Crystal record: In2ScSbSe3Te3 (Imm2)

In2ScSbSe3Te3 was derived from In2Sb2Se3Te3 (Imm2; itself made from Sb2Te3 by substitution) by replacing 50% of the Sb by Sc in an ordered pattern.

How was it computed?
VASP relaxed the cell in PBEsol, with PBE PAW potentials (Sc_sv, Se, In_d, Sb, Te), a 450 eV cutoff, Gaussian smearing of 0.1 eV. A copy was also relaxed with the machine-learned potential PET-OMat-S.

Computing times, on virtual CPUs of a shared server
Method | k-points | One run
PBEsol (VASP) | 7×7×7 | 4.2 min on 2 CPUs
rSCAN (VASP) | 7×7×7 | 6.6 min on 4 CPUs
PET-OMat-S | n/a | under 1 s on 1 CPU
One run is the wall time to compute the 10-atom cell from scratch, at fixed geometry with those k-points, plus any analysis of its bands, orbitals and charges, which differs between methods.

The density of states is a broadened average over interpolated bands, and can be 20% or more from the value at the Fermi level itself.

Where are the atoms?
Orthorhombic, Imm2 (No. 44), with a = 4.042 Å, b = 5.873 Å, c = 22.913 Å
Se 2a (0, 0, 0.8761), 2a (0, 0, 0.3115), 2a (0, 0, 0.4968)
In 2b (0, 1/2, 0.0836), 2b (1/2, 0, 0.3981)
Sc 2b (0, 1/2, 0.3043)
Sb 2b (1/2, 0, 0.2064)
Te 2a (0, 0, 0.1122), 2a (0, 0, 0.7073), 2b (1/2, 0, 0.0035)

What is known of its stability?
At 0 K, PET-OMat-S finds almost no stiffness against one strain.

What does the calculation predict?
Property | PBEsol | PET-OMat-S
Formation energy (eV/atom) | −0.452 | −0.468
Volume per atom (Å³) | 27.19 | 29.44
Density of states within 0.4 eV of E_F (states/eV per atom) | 0.43 | n/a

It has no band gap in PBEsol.